Relaxed structures: CoPt

Films of CoPt with (11-20) faces were cut to different thicknesses. Each has the bulk's composition, and bare surfaces. The in-plane lattice was held at the bulk's, and all atoms relaxed.

The (11-20) surface of CoPt (P-6m2), 5.4 Å film, spin-polarized, relaxed in PBEsol (VASP):
8
Lattice="4.2022 0 0 0 4.6423 0 0 0 17.0204" pbc="T T F"
Pt 0 0.863 6.518
Co 2.101 2.174 6.825
Pt 0 3.183 7.767
Co 2.101 4.612 7.825
Co 2.101 2.291 9.196
Pt 0 0.862 9.253
Co 2.101 4.495 10.195
Pt 0 3.184 10.503

The (11-20) surface of CoPt (P-6m2), 6.7 Å film, spin-polarized, relaxed in PBEsol (VASP):
10
Lattice="4.2022 0 0 0 4.6423 0 0 0 18.3605" pbc="T T F"
Pt 0 0.839 6.53
Co 2.101 2.167 6.825
Pt 0 3.17 7.763
Co 2.101 4.601 7.886
Pt 0 0.818 9.18
Co 2.101 2.388 9.18
Co 2.101 4.601 10.475
Pt 0 3.17 10.597
Co 2.101 2.167 11.535
Pt 0 0.839 11.831

The (11-20) surface of CoPt (P-6m2), 8.0 Å film, spin-polarized, relaxed in PBEsol (VASP):
12
Lattice="4.2022 0 0 0 4.6423 0 0 0 19.7006" pbc="T T F"
Pt 0 0.831 6.49
Co 2.101 2.149 6.853
Pt 0 3.167 7.775
Co 2.101 4.603 7.869
Pt 0 0.817 9.169
Co 2.101 2.36 9.229
Co 2.101 0.039 10.471
Pt 0 3.138 10.532
Co 2.101 2.282 11.832
Pt 0 0.845 11.926
Co 2.101 4.47 12.847
Pt 0 3.152 13.211

The (11-20) surface of CoPt (P-6m2), 9.4 Å film, spin-polarized, relaxed in PBEsol (VASP):
14
Lattice="4.2022 0 0 0 4.6423 0 0 0 21.0408" pbc="T T F"
Pt 0 0.826 6.531
Co 2.101 2.132 6.86
Pt 0 3.163 7.765
Co 2.101 4.59 7.898
Pt 0 0.813 9.187
Co 2.101 2.376 9.215
Co 2.101 0.015 10.52
Pt 0 3.133 10.52
Co 2.101 2.376 11.826
Pt 0 0.813 11.853
Co 2.101 4.59 13.143
Pt 0 3.163 13.276
Co 2.101 2.132 14.18
Pt 0 0.826 14.51
